Crystal record: Cu4MgHgSn2Se4Te4 (Amm2)

Cu4MgHgSn2Se4Te4 was built from Cu2HgSnSe2Te2 (Fmm2) by replacing 50% of the Hg by Zn in an ordered pattern, then replacing Zn by Mg.

The geometry is from r2SCAN (VASP, 500 eV cutoff) under symmetry constraints. Single-point runs followed with the hybrid HSE06 (VASP). Values from PBEsol (GPAW) follow a separate relaxation.

Computing times, on virtual CPUs of a shared Intel Xeon server
Method | k-points | One run
r2SCAN (VASP) | 5×5×4 | not given
r2SCAN (GPAW) | 5×5×4 | 32 min on 8 CPUs
PBEsol (GPAW) | 5×5×4 | 3.6 min on 8 CPUs
HSE06 (VASP) | 3×3×2 | not given
One run is the wall time to compute the 16-atom cell from scratch, at fixed geometry with those k-points, plus any analysis of its bands, orbitals and charges, which differs between methods.

Spin-orbit coupling is left out of the properties listed below, though the crystal holds Hg and Te.

The crystal is orthorhombic (Amm2). Its primitive cell in POSCAR format:
Cu4MgHgSn2Se4Te4
1.0
0 4.2646 -5.9455
0 4.2646 5.9455
8.5739 0 0
Cu Se Sn Te Mg Hg
4 4 2 4 1 1
Direct
0.7541 0.7513 0.25
0.2487 0.2459 0.75
0.2487 0.2459 0.25
0.7541 0.7513 0.75
0.3458 0.1403 0.5
0.8424 0.644 0
0.8597 0.6542 0.5
0.356 0.1576 0
0.2365 0.7635 0.5
0.7335 0.2665 0
0.8775 0.1225 0.7448
0.386 0.614 0.2522
0.8775 0.1225 0.2552
0.386 0.614 0.7478
0.7222 0.2778 0.5
0.2349 0.7651 0

Method | Band gap (eV) | Formation energy (eV/atom) | Volume per atom (Å³)
r2SCAN | 0.00 | −0.367 | 27.17
HSE06 | 0.38 | n/a | n/a
PBEsol | 0.00 | −0.275 | 26.59

It has no band gap in r2SCAN.

At 0 K, the machine-learned potential PET-OMat-S finds no imaginary vibration at the zone centre.